Computed properties of VCuZn2 (P4/mmm)

This crystal was modelled from VCuGa2 (P4/mmm) by replacing Ga by Zn.

Method
VASP relaxed the cell in PBEsol, with PBE PAW potentials (V_sv, Cu, Zn), a 500 eV cutoff, Gaussian smearing of 0.1 eV. That geometry also served for LDA (GPAW). A copy was also relaxed with the machine-learned potential PET-OMat-S and r2SCAN (VASP).

Computing times, on virtual CPUs of a shared Intel Xeon server
Method | k-points | One run
PBEsol (VASP) | 9×9×10 | not given
LDA (GPAW) | 9×9×10 | 5.2 min on 2 CPUs
r2SCAN (VASP) | 9×9×10 | not given
PET-OMat-S | n/a | under 1 s on 1 CPU
PBEsol+DMFT (w2dynamics) | 14×14×14 | not given
One run is the wall time to compute the 4-atom cell from scratch, at fixed geometry with those k-points, plus any analysis of its bands, orbitals and charges, which differs between methods. DMFT's k-points and times are for primitive cells, which can have fewer atoms, and one run covers its bands and all the iterations of its loop.

The Fermi velocity is from interpolated bands, which at times puts it 10 to 20% too low. The density of states is a broadened average over interpolated bands, and can be 20% or more from the value at the Fermi level itself. Bulk VCuZn2 was computed with parallel spins. At its relaxed geometry under PBEsol, the lower of two antiparallel starts ends about 60 meV per magnetic atom lower, so the moment, gap and stability given are not the ground state's.

Properties
Property | PBEsol | PET-OMat-S | r2SCAN | LDA
Formation energy (eV/atom) | 0.056 | 0.047 | n/a | n/a
Spin moment per atom (μB) | 0.26 | n/a | 0.50 | 0.00
Volume per atom (Å³) | 13.02 | 13.72 | n/a | n/a
Bulk modulus (GPa) | 130 | 114 | n/a | n/a
Density of states at E_F (states/eV per atom) | 0.81 | n/a | 0.36 | 1.00
Shear modulus (GPa) | 61 | 49 | n/a | n/a
Debye temperature from elasticity (K) | 395 | 358 | n/a | n/a
Mean Fermi velocity (10⁵ m/s) | 3.0 | n/a | 5.0 | 2.4

It has no band gap in PBEsol, and the states at the Fermi level are mainly V d. Dynamical mean-field theory (PBEsol+DMFT in w2dynamics; U = 4.9 eV and J = 0.64 eV on V d) describes the paramagnet at 600 K. Such results depend on U and J. The paramagnet is a bad metal, in which d electrons of V scatter too strongly to form quasiparticles, so it has no mass enhancement. It has unscreened d moments of up to 2.1 μB.

Stability
At 0 K, PET-OMat-S finds no imaginary vibration in a supercell of 32 atoms. In PBEsol it is unstable against its elements.

Structure
The crystal is tetragonal (P4/mmm). Its primitive cell in extended XYZ format, in Å:
4
Lattice="3.7498 0 0 0 3.7498 0 0 0 3.7036" pbc="T T T"
V 0 0 0
Cu 1.875 1.875 0
Zn 0 1.875 1.852
Zn 1.875 0 1.852